Monoclinic In3Ga3Sb5As from first principles

In3Ga3Sb5As was modelled from InP (P42/mnm) by making a 3 + 3 superlattice of In and Ga (001) planes, then replacing 16.7% of the P by As in an ordered pattern, then replacing P by Sb.

Method
We optimised the atoms and lattice with plane-wave HSE06 in our DFT code, keeping the symmetry. For comparison we relaxed it with r2SCAN (our DFT code) and the machine-learned potential PET-MAD-S 1.6.

Computing times, on virtual CPUs of a shared AMD EPYC server
Method | k-points | One run
HSE06 (our DFT code) | 3×3×2 | 85 s on 8 CPUs
r2SCAN (our DFT code) | 3×3×2 | 2.2 min on 2 CPUs
mBEEF (VASP) | 3×3×2 | not given
r2SCAN+D3(BJ) (our DFT code) | 3×3×2 | 72 s on 2 CPUs
HSEsol (VASP) | 2×2×1 | not given
PET-MAD-S 1.6 | n/a | under 1 s on 1 CPU
One run is the wall time to compute the 24-atom cell from scratch, at fixed geometry with those k-points, plus any analysis of its bands, orbitals and charges, which differs between methods.

Spin-orbit coupling is left out of the properties listed below, though the crystal holds Sb.

Structure
The crystal is monoclinic, Pm (No. 6), with a = 7.634 Å, b = 13.362 Å, c = 7.637 Å, β = 90.8°. Its sites are Sb 2c (0.823, 0.1549, 0.177), 2c (0.177, 0.1514, 0.824), 1b (0.188, 1/2, 0.815), 1a (0.675, 0, 0.674), 2c (0.692, 0.3233, 0.690), 2c (0.310, 0.3190, 0.309); As 1b (0.815, 1/2, 0.188), 1a (0.323, 0, 0.323); Ga 2c (0.180, 0.1477, 0.179), 2c (0.826, 0.1576, 0.825), 1a (0.659, 0, 0.321), 1a (0.323, 0, 0.657); In 1b (0.165, 1/2, 0.184), 1b (0.820, 1/2, 0.839), 2c (0.684, 0.3328, 0.317), 2c (0.323, 0.3231, 0.680).

Properties
Method | Band gap (eV) | Formation energy (eV/atom) | Volume per atom (Å³) | Bulk modulus (GPa)
HSE06 | 0.39 | −0.173 | 32.46 | n/a
r2SCAN | 0.12 | −0.170 | 32.44 | n/a
PET-MAD-S 1.6 | n/a | −0.157 | 32.37 | 44

PBEsol in our DFT code disagrees on the formation energy, giving −0.032 eV/atom.

Stability
At 0 K, PET-MAD-S 1.6 finds no imaginary vibration at the zone centre.